Relaxed structures: ScAlN2

In strained ScAlN2, one Sc atom in 8 was replaced by Zr, Hf or Pb. All runs used one cell of 32 atoms, in which the atoms and the lattice normal to the strained plane relaxed.

Zr substituting for Sc in ScAlN2 (R-3m), under +2% of biaxial strain in the (0001) plane ({111} on the underlying cubic axes), 1 in 8, relaxed in LDA (Quantum ESPRESSO):
{"group": "R3m", "cell": {"a": 6.124, "c": 29.214}, "sites": [["Al", "3a", 0, 0, 0.3726], ["Al", "3a", 0, 0, 0.6267], ["Al", "9b", 0.0001, 0.5001, 0.6269], ["Al", "9b", 0.0038, 0.5019, 0.3721], ["N", "3a", 0, 0, 0.0002], ["N", "3a", 0, 0, 0.2561], ["N", "3a", 0, 0, 0.5002], ["N", "3a", 0, 0, 0.7439], ["N", "9b", 0, 0.5, 0.0002], ["N", "9b", 0.1667, 0.3335, 0.5894], ["N", "9b", 0.167, 0.3339, 0.0774], ["N", "9b", 0.1671, 0.3342, 0.8333], ["Sc", "3a", 0, 0, 0.8779], ["Sc", "9b", 0.0002, 0.5001, 0.1225], ["Sc", "9b", 0.1674, 0.3347, 0.2115], ["Zr", "3a", 0, 0, 0.1225]]}

Hf substituting for Sc in ScAlN2 (R-3m), under +2% of biaxial strain in the (0001) plane ({111} on the underlying cubic axes), 1 in 8, relaxed in LDA (Quantum ESPRESSO):
{"group": "R3m", "cell": {"a": 6.124, "c": 29.182}, "sites": [["Al", "3a", 0, 0, 0.3725], ["Al", "3a", 0, 0, 0.6267], ["Al", "9b", 0.0003, 0.5002, 0.6269], ["Al", "9b", 0.0034, 0.5017, 0.3722], ["Hf", "3a", 0, 0, 0.1226], ["N", "3a", 0, 0, 0.0002], ["N", "3a", 0, 0, 0.2562], ["N", "3a", 0, 0, 0.5001], ["N", "3a", 0, 0, 0.7439], ["N", "9b", 0.0004, 0.5002, 0.0003], ["N", "9b", 0.0018, 0.5009, 0.7444], ["N", "9b", 0.1668, 0.3337, 0.5894], ["N", "9b", 0.1679, 0.3359, 0.8329], ["Sc", "3a", 0, 0, 0.8776], ["Sc", "9b", 0.0002, 0.5001, 0.1225], ["Sc", "9b", 0.1674, 0.3347, 0.2114]]}

Pb substituting for Sc in ScAlN2 (R-3m), under +2% of biaxial strain in the (0001) plane ({111} on the underlying cubic axes), 1 in 8, relaxed in LDA (Quantum ESPRESSO):
{"group": "R3m", "cell": {"a": 6.124, "c": 29.443}, "sites": [["Al", "3a", 0, 0, 0.3711], ["Al", "3a", 0, 0, 0.6268], ["Al", "9b", 0.0007, 0.5003, 0.6268], ["Al", "9b", 0.0031, 0.5015, 0.3718], ["N", "3a", 0, 0, 0.2562], ["N", "3a", 0, 0, 0.4997], ["N", "3a", 0, 0, 0.7441], ["N", "3a", 0, 0, 0.9996], ["N", "9b", 0.0009, 0.5005, 0.2564], ["N", "9b", 0.0113, 0.5056, 0.5016], ["N", "9b", 0.1667, 0.3334, 0.3332], ["N", "9b", 0.1687, 0.3373, 0.0755], ["Pb", "3a", 0, 0, 0.1235], ["Sc", "3a", 0, 0, 0.8789], ["Sc", "9b", 0.1669, 0.3337, 0.4561], ["Sc", "9b", 0.168, 0.3361, 0.212]]}
